Relaxed structures: NaSbSeTe

One point defect at a time was put into NaSbSeTe: Na vacancy; Se interstitial. The perfect cell has 32 atoms. Its lattice was held, and the atoms relaxed.

A neutral Na vacancy in NaSbSeTe (Pmn21), 32-atom cell, relaxed in PBE+D3(BJ) (VASP):
31
Lattice="0 0 8.4987 8.4861 0 4.2493 0 12.4413 0" pbc="T T T"
Se 0 7.733 1.047
Te 0 1.492 1.068
Sb 0 10.254 1.052
Na 2.108 7.635 3.145
Sb 2.111 2.176 3.182
Sb 6.374 2.178 3.213
Se 2.138 4.675 3.228
Se 6.349 4.676 3.18
Na 6.377 7.639 3.198
Te 2.118 10.952 3.165
Te 0 1.488 5.32
Te 4.255 1.47 5.319
Na 0 4.779 5.328
Na 4.268 4.76 5.329
Se 0 7.789 5.296
Se 4.218 7.78 5.296
Sb 0 10.324 5.301
Sb 4.225 10.317 5.302
Sb 6.375 2.176 7.432
Se 2.137 4.676 7.43
Na 2.109 7.639 7.447
Na 6.378 7.635 7.395
Te 2.118 10.954 7.426
Te 6.368 10.952 7.414
Sb 2.112 2.178 7.462
Se 6.348 4.675 7.477
Se 4.268 7.78 9.545
Te 4.231 1.47 9.568
Na 4.218 4.76 9.579
Sb 4.261 10.317 9.551
Te 6.368 10.954 11.676

A neutral Se interstitial in NaSbSeTe (Pmn21), 32-atom cell, relaxed in PBE+D3(BJ) (VASP):
33
Lattice="0 0 8.4987 8.4861 0 4.2493 0 12.4413 0" pbc="T T T"
Na 0.231 4.766 0.645
Sb 2.245 1.928 3.149
Se 2.103 4.522 3.133
Te 2.039 10.928 3.19
Te 6.294 10.95 3.19
Na 2.026 7.635 3.262
Na 6.296 7.659 3.266
Na 4.205 4.774 4.869
Te 4.259 1.443 5.278
Te 8.457 1.448 5.268
Se 4.168 7.796 5.383
Se 8.399 7.785 5.392
Sb 4.18 10.349 5.364
Sb 8.412 10.34 5.368
Na 0.242 4.752 5.613
Sb 2.194 1.965 7.397
Sb 6.527 2.502 7.398
Se 2.316 4.556 7.384
Se 5.179 4.889 7.38
Se 7.655 4.892 7.38
Te 2.054 10.934 7.44
Te 6.291 11.036 7.434
Na 2.076 7.662 7.509
Na 6.27 7.721 7.522
Te 4.257 1.435 9.512
Te 8.456 1.439 9.521
Se 4.164 7.789 9.644
Se 8.399 7.779 9.634
Sb 4.178 10.34 9.629
Sb 8.417 10.332 9.627
Na 4.199 4.762 9.889
Sb 6.455 2.008 11.646
Se 6.471 4.598 11.622
